Relaxed structures: KInTe2

Films of KInTe2 with (101) faces were cut to different thicknesses. Each has the bulk's composition, and bare surfaces. The in-plane lattice was held at the bulk's, and all atoms relaxed.

KInTe2 (I4/mcm), relaxed in AM05 (SIESTA):
{"group": "I4/mcm", "cell": {"a": 8.712, "c": 7.367}, "sites": [["In", "4b", 0, 0.5, 0.25], ["K", "4a", 0, 0, 0.25], ["Te", "8h", 0.1761, 0.3239, 0]]}

The (101) surface of KInTe2 (I4/mcm), 5.7 Å film, relaxed in PBE (GPAW):
8
Lattice="7.2432 -0.0001 0 -1.9032 6.9887 0 0 0 16.6985" pbc="T T F"
Te 2.703 1.191 6.28
K 0.906 4.489 6.413
Te 4.468 5.488 7.624
In 4.699 0.702 8.23
In 1.011 0.47 8.469
Te -0.662 2.672 9.075
K 2.9 3.672 10.285
Te 1.103 6.97 10.419

The (101) surface of KInTe2 (I4/mcm), 5.7 Å film, relaxed in AM05 (SIESTA):
8
Lattice="7.1764 -0.0027 0 -1.8882 6.9236 0 0 0 16.6985" pbc="T T F"
Te 2.667 1.166 6.276
K 0.859 4.427 6.407
Te 4.42 5.416 7.614
In 4.657 0.698 8.224
In 1 0.46 8.475
Te -0.651 2.666 9.085
K 2.91 3.656 10.292
Te 1.101 6.916 10.423

The (101) surface of KInTe2 (I4/mcm), 8.5 Å film, relaxed in PBE (GPAW):
12
Lattice="7.2432 -0.0001 0 -1.9032 6.9887 0 0 0 19.5355" pbc="T T F"
Te 2.745 1.65 6.303
K 0.852 5.055 6.675
In 5.111 1.136 7.386
Te 4.577 5.68 7.41
Te 6.497 2.584 9.36
K 2.848 3.344 9.768
In -1.655 6.931 9.768
Te 1.156 6.665 10.175
In 0.123 4.948 12.15
Te 4.648 5.627 12.126
K 5.023 1.867 12.86
Te 1.24 2.8 13.232

The (101) surface of KInTe2 (I4/mcm), 8.5 Å film, relaxed in AM05 (SIESTA):
12
Lattice="7.1764 -0.0027 0 -1.8882 6.9236 0 0 0 19.5355" pbc="T T F"
Te 2.667 1.612 6.377
K 0.846 4.998 6.713
In 5.078 1.147 7.393
Te 4.536 5.614 7.422
Te 6.437 2.59 9.385
K 2.82 3.311 9.768
In -1.634 6.877 9.768
Te 1.174 6.612 10.15
In 0.139 4.921 12.142
Te 4.591 5.573 12.113
K 4.966 1.85 12.822
Te 1.221 2.717 13.158

The (101) surface of KInTe2 (I4/mcm), 11.3 Å film, relaxed in PBE (GPAW):
16
Lattice="7.2432 -0.0001 0 -1.9032 6.9887 0 0 0 22.3725" pbc="T T F"
Te 2.689 1.565 6.27
K 0.736 4.973 6.634
In 5.009 1.027 7.438
Te 4.484 5.579 7.41
Te 6.438 2.509 9.34
K 2.747 3.306 9.669
In -1.709 6.832 9.746
Te 1.081 6.582 10.176
Te 4.628 5.658 12.196
In 0.176 5.409 12.626
K 4.865 1.946 12.704
Te 1.175 2.743 13.032
In 2.604 4.225 14.935
Te 1.225 6.662 14.962
K 6.876 0.279 15.739
Te 4.923 3.687 16.102

The (101) surface of KInTe2 (I4/mcm), 11.3 Å film, relaxed in AM05 (SIESTA):
16
Lattice="7.1764 -0.0027 0 -1.8882 6.9236 0 0 0 22.3725" pbc="T T F"
Te 2.609 1.54 6.361
K 0.733 4.919 6.691
Te 4.439 5.517 7.43
In 4.964 1.034 7.478
Te 6.378 2.524 9.383
K 2.728 3.278 9.691
In -1.695 6.782 9.755
Te 1.089 6.524 10.18
Te 4.563 5.6 12.192
In 0.171 5.344 12.617
K 4.813 1.922 12.682
Te 1.162 2.676 12.99
In 2.576 4.166 14.894
Te 1.214 6.606 14.943
K 6.808 0.281 15.682
Te 4.932 3.66 16.012
